Relaxed structures: Pd5Ge

In Pd5Ge, every Pd atom was replaced by Ni or Pt. Each began in the structure of Pd5Ge, and the atoms and the lattice relaxed within its symmetry.

Pd5Ge (C2/m), relaxed in r2SCAN (VASP):
{"group": "C2/m", "cell": {"a": 5.545, "b": 7.73, "c": 8.477, "beta": 98.07}, "sites": [["Ge", "4i", 0.2272, 0, 0.2071], ["Pd", "4g", 0, 0.1874, 0], ["Pd", "4i", 0.1553, 0.5, 0.1472], ["Pd", "4i", 0.2446, 0.5, 0.4939], ["Pd", "8j", 0.0346, 0.2414, 0.6737]]}

Pd5Ge (C2/m), relaxed in PBEsol (VASP):
{"group": "C2/m", "cell": {"a": 5.507, "b": 7.639, "c": 8.387, "beta": 97.46}, "sites": [["Ge", "4i", 0.2299, 0, 0.204], ["Pd", "4g", 0, 0.1911, 0], ["Pd", "4i", 0.1621, 0.5, 0.1472], ["Pd", "4i", 0.2443, 0.5, 0.4932], ["Pd", "8j", 0.0315, 0.2414, 0.6729]]}

Ni5Ge (C2/m), spin-polarized, relaxed in r2SCAN (VASP):
{"group": "C2/m", "cell": {"a": 4.994, "b": 6.921, "c": 7.549, "beta": 90.01}, "sites": [["Ge", "4i", 0.2499, 0, 0.8327], ["Ni", "4g", 0, 0.2502, 0], ["Ni", "4i", 0.2497, 0, 0.1721], ["Ni", "4i", 0.2499, 0, 0.4992], ["Ni", "8j", 0.0001, 0.2501, 0.6635]]}

Ni5Ge (started in C2/m), spin-polarized, relaxed in PBEsol (VASP):
{"group": "Cmme", "cell": {"a": 4.994, "b": 6.845, "c": 7.546}, "sites": [["Ge", "4g", 0, 0.25, 0.8304], ["Ni", "4a", 0.25, 0, 0], ["Ni", "4g", 0, 0.25, 0.1716], ["Ni", "4g", 0, 0.25, 0.499], ["Ni", "8l", 0.25, 0, 0.3359]]}

Pt5Ge (C2/m), relaxed in PBEsol (VASP):
{"group": "C2/m", "cell": {"a": 5.561, "b": 7.601, "c": 8.597, "beta": 96.16}, "sites": [["Ge", "4i", 0.2292, 0, 0.2034], ["Pt", "4g", 0, 0.1891, 0], ["Pt", "4i", 0.159, 0.5, 0.1464], ["Pt", "4i", 0.244, 0.5, 0.4915], ["Pt", "8j", 0.0292, 0.2408, 0.6737]]}

Ni5Ge (C2/m), held on the lattice of Pd5Ge, spin-polarized, relaxed in r2SCAN (VASP):
{"group": "C2/m", "cell": {"a": 5.545, "b": 7.731, "c": 8.477, "beta": 98.09}, "sites": [["Ge", "4i", 0.2397, 0, 0.2119], ["Ni", "4g", 0, 0.1627, 0], ["Ni", "4i", 0.2072, 0.5, 0.2012], ["Ni", "4i", 0.2369, 0, 0.5088], ["Ni", "8j", 0.0162, 0.25, 0.6574]]}

Ni5Ge (C2/m), held on the lattice of Pd5Ge, spin-polarized, relaxed in PBEsol (VASP):
{"group": "C2/m", "cell": {"a": 5.507, "b": 7.639, "c": 8.387, "beta": 97.46}, "sites": [["Ge", "4i", 0.2357, 0, 0.2108], ["Ni", "4g", 0, 0.1732, 0], ["Ni", "4i", 0.2016, 0.5, 0.191], ["Ni", "4i", 0.246, 0, 0.5084], ["Ni", "8j", 0.0188, 0.2463, 0.6592]]}
